Relaxed structures: Hf2ZrMoC4

Shear strain was applied to Hf2ZrMoC4 between [100] and [010]. The strain is the decrease of the right angle between them, in hundredths of a radian. Indices refer to the conventional cell of the ordered crystal (C2/m). On the hexagonal axes of the simpler crystal in which Zr and Mo aren't told apart, [010] is of the type <11-20>. Only the atoms relaxed in the strained cells.

Hf2ZrMoC4 (C2/m), +1.5% shear strain between [100] and [010], relaxed in PBE (GPAW):
{"group": "P-1", "cell": {"a": 3.241, "b": 5.6, "c": 5.606, "alpha": 99.58, "beta": 90.15, "gamma": 105.96}, "sites": [["C", "2i", 0.1219, 0.242, 0.3818], ["C", "2i", 0.3763, 0.7527, 0.1336], ["Hf", "2i", 0.2523, 0.505, 0.7486], ["Mo", "1f", 0.5, 0, 0.5], ["Zr", "1a", 0, 0, 0]]}

Hf2ZrMoC4 (C2/m), +3% shear strain between [100] and [010], relaxed in PBE (GPAW):
{"group": "P-1", "cell": {"a": 3.241, "b": 5.577, "c": 5.606, "alpha": 99.58, "beta": 90.3, "gamma": 105.17}, "sites": [["C", "2i", 0.1228, 0.2421, 0.3818], ["C", "2i", 0.3763, 0.7527, 0.1336], ["Hf", "2i", 0.2521, 0.505, 0.7486], ["Mo", "1f", 0.5, 0, 0.5], ["Zr", "1a", 0, 0, 0]]}

Hf2ZrMoC4 (C2/m), +4.5% shear strain between [100] and [010], relaxed in PBE (GPAW):
{"group": "P-1", "cell": {"a": 3.242, "b": 5.554, "c": 5.606, "alpha": 99.58, "beta": 90.45, "gamma": 104.37}, "sites": [["C", "2i", 0.1237, 0.2421, 0.3818], ["C", "2i", 0.3762, 0.7527, 0.1336], ["Hf", "2i", 0.2518, 0.5049, 0.7486], ["Mo", "1f", 0.5, 0, 0.5], ["Zr", "1a", 0, 0, 0]]}
